Relaxed structures: NbSi15N16O8

A second Nb atom was put on Si sites at different distances from the first, in Nb-doped Si2N2O. All runs used one cell of 40 atoms, in which the atoms and the lattice relaxed.

NbSi15N16O8 (P1), spin-polarized, relaxed in PBEsol:
40
Lattice="-0.0028 5.5652 4.9264 0.0125 -5.517 4.872 9.0424 -0.0126 0.0091" pbc="T T T"
N 2.057 -0.797 0.815
N 7.029 -0.685 0.772
Si 7.461 -0.833 2.448
Si 1.616 -0.88 2.47
Si 6.095 1.934 2.509
Si 3.008 1.942 2.556
O 0.01 -1.127 2.658
O 4.555 1.611 2.951
N 2.501 -2.161 3.244
N 6.556 -2.102 3.213
N 2.008 0.663 3.2
N 7.083 0.685 3.213
N 6.538 3.444 3.239
N 2.527 3.448 3.257
Si 7.246 -4.654 4.888
Nb 1.516 -4.566 4.929
Si 3.02 -1.885 4.882
Si 6.108 -1.887 4.88
Si 1.612 0.814 4.893
Si 7.479 0.832 4.9
Si 2.965 3.576 4.918
Si 6.144 3.599 4.917
O 4.562 -1.367 4.987
O 8.748 -4.068 5.107
O 0.027 1.156 5.121
O 4.554 3.896 5.138
N 1.961 -0.731 5.613
N 2.581 2.047 5.633
N 2.841 -3.355 5.749
N 6.266 -3.441 5.66
N 7.098 -0.689 5.663
N 6.562 2.093 5.676
Si 1.607 -0.862 7.305
Si 2.94 1.938 7.321
Si 6.129 1.969 7.346
Si 7.456 -0.811 7.355
O 9.05 -1.104 7.607
O 4.535 1.703 7.573
N 2.011 0.66 7.974
N 6.975 0.678 8.122

NbSi7N8O4 (P1), middle pair, spin-polarized, relaxed in PBEsol:
40
Lattice="-0.0247 5.5696 4.9327 0.0273 -5.5759 4.9395 9.1768 -0.043 0.0024" pbc="T T T"
N 7.106 -0.656 0.639
N 2.24 -0.762 0.836
Nb 7.676 -0.993 2.517
Si 1.873 -0.933 2.502
Si 6.134 1.954 2.514
Si 2.999 1.968 2.555
O 0.325 -1.424 2.657
O 4.566 1.672 2.897
N 2.069 0.646 3.233
N 6.599 3.473 3.204
N 2.806 -2.178 3.275
N 6.393 -2.244 3.349
N 7.095 0.749 3.29
N 2.496 3.469 3.266
Si 7.354 -4.672 4.901
Si 1.614 0.788 4.92
Si 3.005 3.554 4.921
Si 6.221 3.592 4.89
Nb 1.513 -4.669 5.002
Si 6.12 -1.953 5.019
Si 3.072 -1.929 4.977
Si 7.568 0.831 4.95
O 0.013 1.1 5.107
O 4.614 3.78 5.106
O 8.884 -4.153 5.155
O 4.598 -1.427 5.283
N 6.375 -3.509 5.745
N 1.974 -0.759 5.656
N 7.177 -0.719 5.691
N 2.547 2.051 5.672
N 6.699 2.132 5.74
N 2.776 -3.395 5.818
Si 2.993 1.876 7.347
Si 1.599 -0.885 7.357
Si 7.556 -0.846 7.395
Si 6.126 1.879 7.369
O 4.561 1.434 7.45
O 9.162 -1.139 7.636
N 2.002 0.648 8.038
N 7.088 0.668 8.128

NbSi7N8O4 (P1), far pair, spin-polarized, relaxed in HSE06:
40
Lattice="0.0062 5.5984 4.9536 0.0141 -5.5167 4.8616 9.1412 -0.0067 0.0193" pbc="T T T"
N 7.115 -0.702 0.793
Si 1.638 -0.918 2.428
Si 7.546 -0.827 2.472
Si 3.055 1.943 2.514
Si 6.17 1.96 2.521
O 0.014 -1.066 2.647
O 4.611 1.714 2.917
N 2.044 0.646 3.038
N 6.677 -2.116 3.234
N 7.06 0.662 3.243
N 2.525 -2.157 3.26
N 2.521 3.399 3.307
N 6.673 3.443 3.285
Si 7.352 -4.674 4.892
Nb 1.553 -4.607 4.922
Si 3.102 -1.922 4.879
Si 6.201 -1.897 4.891
Si 7.353 0.882 4.938
Si 3.096 3.635 4.924
Si 6.196 3.66 4.939
O 4.647 -1.425 4.959
Nb 1.553 0.947 4.966
O 4.64 4.135 5.006
O 8.872 -4.152 5.092
O 8.871 1.401 5.142
N 2.928 -3.408 5.693
N 6.41 -3.436 5.675
N 2.061 -0.831 5.676
N 7.125 -0.661 5.702
N 6.41 2.121 5.72
N 2.92 2.151 5.743
N 2.06 4.73 5.718
Si 1.649 -0.877 7.34
Si 7.557 -0.79 7.379
Si 3.065 1.982 7.425
Si 6.182 1.997 7.428
O 0.025 -1.027 7.558
O 4.621 1.755 7.824
N 2.055 0.686 7.95
N 7.07 0.698 8.151

NbSi7N8O4 (P1), far pair, spin-polarized, relaxed in PBEsol:
40
Lattice="0.0045 5.6133 4.9641 0.0218 -5.5213 4.8603 9.165 -0.0145 0.0249" pbc="T T T"
N 7.145 -0.705 0.791
Si 1.634 -0.928 2.424
Si 7.568 -0.833 2.475
Si 3.064 1.936 2.526
Si 6.182 1.958 2.529
O 0.011 -1.092 2.664
N 2.043 0.635 3.042
O 4.622 1.694 2.952
N 6.686 -2.117 3.236
N 7.094 0.665 3.247
N 2.533 -2.169 3.257
N 2.523 3.398 3.31
N 6.677 3.45 3.288
Si 7.391 -4.673 4.895
Nb 1.573 -4.606 4.921
Si 3.115 -1.922 4.877
Si 6.217 -1.893 4.897
Si 7.384 0.894 4.947
Si 3.106 3.643 4.929
Si 6.209 3.674 4.949
O 4.66 -1.396 4.969
Nb 1.566 0.962 4.966
O 4.651 4.167 5.022
O 8.915 -4.134 5.112
O 8.907 1.431 5.163
N 2.955 -3.414 5.697
N 6.425 -3.44 5.676
N 2.061 -0.829 5.668
N 7.159 -0.659 5.703
N 6.419 2.127 5.727
N 2.052 4.735 5.718
N 2.946 2.15 5.75
Si 1.648 -0.879 7.339
Si 7.582 -0.787 7.387
Si 3.077 1.98 7.44
Si 6.195 2.005 7.441
O 0.024 -1.044 7.574
O 4.636 1.741 7.862
N 2.058 0.681 7.962
N 7.107 0.711 8.159
